Relaxed structures: Ga2Al4PAs5

Shear strain was applied to Ga2Al4PAs5 between [0001] and [1-100]. The strain is the decrease of the right angle between them, in hundredths of a radian. Indices refer to the conventional cell of the ordered crystal (P3m1). Only the atoms relaxed in the strained cells.

Ga2Al4PAs5 (P3m1), relaxed in PBEsol (VASP):
{"group": "P3m1", "cell": {"a": 3.977, "c": 19.634}, "sites": [["Al", "1a", 0, 0, 0.1675], ["Al", "1a", 0, 0, 0.5041], ["Al", "1a", 0, 0, 0.8312], ["Al", "1c", "2/3", "1/3", 0.6627], ["As", "1a", 0, 0, 0.2933], ["As", "1a", 0, 0, 0.9569], ["As", "1c", "2/3", "1/3", 0.125], ["As", "1c", "2/3", "1/3", 0.4613], ["As", "1c", "2/3", "1/3", 0.7884], ["Ga", "1c", "2/3", "1/3", 0.3362], ["Ga", "1c", "2/3", "1/3", 0.9999], ["P", "1a", 0, 0, 0.6254]]}

Ga2Al4PAs5 (P3m1), +1.2% shear strain between [0001] and [1-100], relaxed in PBEsol (VASP):
{"group": "Cm", "cell": {"a": 6.889, "b": 3.977, "c": 19.634, "beta": 90.69}, "sites": [["Al", "2a", 0.0005, 0, 0.5041], ["Al", "2a", 0.0005, 0, 0.8313], ["Al", "2a", 0.0006, 0, 0.1675], ["Al", "2a", 0.334, 0, 0.6627], ["As", "2a", 0.3329, 0, 0.7884], ["As", "2a", 0.3329, 0, 0.4613], ["As", "2a", 0.333, 0, 0.125], ["As", "2a", 0.4993, 0.5, 0.2933], ["As", "2a", 0.4993, 0.5, 0.9569], ["Ga", "2a", 0.3336, 0, 0.3362], ["Ga", "2a", 0.3337, 0, 0.9999], ["P", "2a", 0.4998, 0.5, 0.6254]]}

Ga2Al4PAs5 (P3m1), +2.4% shear strain between [0001] and [1-100], relaxed in PBEsol (VASP):
{"group": "Cm", "cell": {"a": 6.889, "b": 3.977, "c": 19.635, "beta": 91.38}, "sites": [["Al", "2a", 0.001, 0, 0.5041], ["Al", "2a", 0.0011, 0, 0.8313], ["Al", "2a", 0.0012, 0, 0.1675], ["Al", "2a", 0.3345, 0, 0.6627], ["As", "2a", 0.3325, 0, 0.4613], ["As", "2a", 0.3325, 0, 0.7884], ["As", "2a", 0.3326, 0, 0.125], ["As", "2a", 0.4986, 0.5, 0.2933], ["As", "2a", 0.4986, 0.5, 0.9569], ["Ga", "2a", 0.3339, 0, 0.3362], ["Ga", "2a", 0.334, 0, 0.9999], ["P", "2a", 0.4995, 0.5, 0.6254]]}

Ga2Al4PAs5 (P3m1), +3.6% shear strain between [0001] and [1-100], relaxed in PBEsol (VASP):
{"group": "Cm", "cell": {"a": 6.89, "b": 3.977, "c": 19.637, "beta": 92.06}, "sites": [["Al", "2a", 0.0016, 0, 0.5041], ["Al", "2a", 0.0018, 0, 0.8313], ["Al", "2a", 0.0018, 0, 0.1675], ["Al", "2a", 0.335, 0, 0.6627], ["As", "2a", 0.3321, 0, 0.4613], ["As", "2a", 0.3322, 0, 0.7884], ["As", "2a", 0.3324, 0, 0.125], ["As", "2a", 0.4977, 0.5, 0.2932], ["As", "2a", 0.4979, 0.5, 0.9569], ["Ga", "2a", 0.3341, 0, 0.3362], ["Ga", "2a", 0.3343, 0, 0.9999], ["P", "2a", 0.4991, 0.5, 0.6254]]}
